Relaxed structures: In3As2Sb

In In3As2Sb, one In atom in 12 (site 6 of 6) was replaced by Si or Cd. All runs used one cell of 24 atoms, in which the atoms and the lattice relaxed.

Si substituting for In (site 6 of 6) in In3As2Sb (P1), 1 in 12, relaxed in r2SCAN (VASP):
24
Lattice="-2.5407 -4.4315 7.1967 2.5437 -4.4287 -7.1939 11.3981 2.2112 -0.0151" pbc="T T T"
As 13.905 -2.226 -7.194
In 4.966 -4.392 -6.223
As 1.474 -2.21 -3.569
Sb 8.972 -2.189 -3.561
As 4.933 -4.275 -3.527
Si 3.771 -2.215 -2.825
In 7.502 -4.371 -2.626
In 11.634 -2.217 -2.619
Sb 3.753 -2.215 -0.175
Sb 3.826 -6.647 -0.041
As 7.671 -4.423 0.02
As 11.381 -2.212 0.023
As 7.625 -0.008 -0.025
In 6.479 -6.644 0.848
In 6.42 -2.218 0.799
In 10.124 -0.007 0.847
In 10.191 -4.433 0.88
In 2.436 -4.468 0.975
As 10.102 -0.02 3.522
Sb 6.266 -2.234 3.601
As 2.366 -4.589 3.658
In 1.199 -2.22 4.356
In 4.899 -4.487 4.545
In 8.985 -2.229 4.535

Si substituting for In (site 6 of 6) in In3As2Sb (P1), 1 in 12, relaxed in PBEsol (VASP):
24
Lattice="-2.5344 -4.4127 7.1684 2.5369 -4.4091 -7.1654 11.3538 2.2022 -0.0205" pbc="T T T"
As 13.855 -2.215 -7.173
In 4.952 -4.372 -6.196
As 1.46 -2.198 -3.561
As 4.919 -4.264 -3.512
Sb 8.943 -2.179 -3.548
Si 3.759 -2.205 -2.814
In 7.476 -4.351 -2.619
In 11.595 -2.204 -2.615
Sb 3.734 -2.205 -0.173
Sb 3.815 -6.619 -0.041
As 7.639 -4.403 0.017
As 11.338 -2.202 0.017
As 7.594 -0.008 -0.029
In 6.455 -6.616 0.845
In 6.39 -2.207 0.793
In 10.086 -0.006 0.834
In 10.151 -4.413 0.87
In 2.43 -4.45 0.972
As 10.055 -0.019 3.497
As 2.356 -4.562 3.643
Sb 6.239 -2.225 3.585
In 1.187 -2.21 4.34
In 4.877 -4.468 4.522
In 8.946 -2.221 4.509

Cd substituting for In (site 6 of 6) in In3As2Sb (P1), 1 in 12, relaxed in r2SCAN (VASP):
24
Lattice="-2.5642 -4.4242 7.2247 2.5614 -4.3785 -7.1977 11.5381 2.2042 -0.0051" pbc="T T T"
As 2.562 -4.378 -7.159
In 5.033 -4.409 -6.18
As 5.071 -4.393 -3.556
Sb 9.001 -2.198 -3.551
Cd 3.777 -2.183 -2.879
In 7.536 -4.405 -2.652
In 11.675 -2.173 -2.631
Sb 3.854 -2.202 -0.081
Sb 3.828 -6.603 0.001
As 7.725 -4.401 -0.009
As 7.738 0 -0.01
As 0.004 -4.409 0.055
In 6.506 -6.598 0.87
In 10.233 -4.398 0.904
In 6.491 -2.197 0.85
In 10.258 0 0.877
In 2.48 -4.359 1.04
As 10.25 -4.42 3.57
As -1.266 -2.214 3.577
As 2.523 -4.417 3.66
Sb 6.475 -2.205 3.653
In 1.257 -2.215 4.379
In 4.995 -4.392 4.565
In 9.135 -2.228 4.58

Cd substituting for In (site 6 of 6) in In3As2Sb (P1), 1 in 12, relaxed in PBEsol (VASP):
24
Lattice="-2.5556 -4.3975 7.1905 2.5516 -4.366 -7.1726 11.5043 2.196 -0.0002" pbc="T T T"
As 2.555 -4.365 -7.133
In 5.015 -4.399 -6.157
As 5.051 -4.365 -3.538
Sb 8.979 -2.19 -3.537
Cd 3.757 -2.175 -2.872
In 7.51 -4.386 -2.645
In 11.642 -2.165 -2.618
Sb 3.845 -2.191 -0.092
Sb 3.816 -6.574 -0.006
As 7.704 -4.38 -0.011
As 7.717 0.001 -0.006
As 0.004 -4.39 0.051
In 6.469 -2.188 0.846
In 6.482 -6.569 0.859
In 10.204 -4.377 0.897
In 10.23 0.002 0.876
In 2.467 -4.34 1.03
As 2.514 -4.399 3.648
As 10.225 -4.393 3.554
As -1.264 -2.199 3.558
Sb 6.461 -2.188 3.64
In 1.25 -2.199 4.356
In 4.981 -4.368 4.544
In 9.112 -2.212 4.564
